Relaxed structures: W

In pure W, every W atom was replaced by In or Au. Each began in the structure of W, and the atoms and the lattice relaxed within its symmetry.

W (Im-3m), relaxed in rSCAN (GPAW):
{"group": "Im-3m", "cell": {"a": 3.169}, "sites": [["W", "2a", 0, 0, 0]]}

In (Im-3m), relaxed in rSCAN (GPAW):
{"group": "Im-3m", "cell": {"a": 3.751}, "sites": [["In", "2a", 0, 0, 0]]}
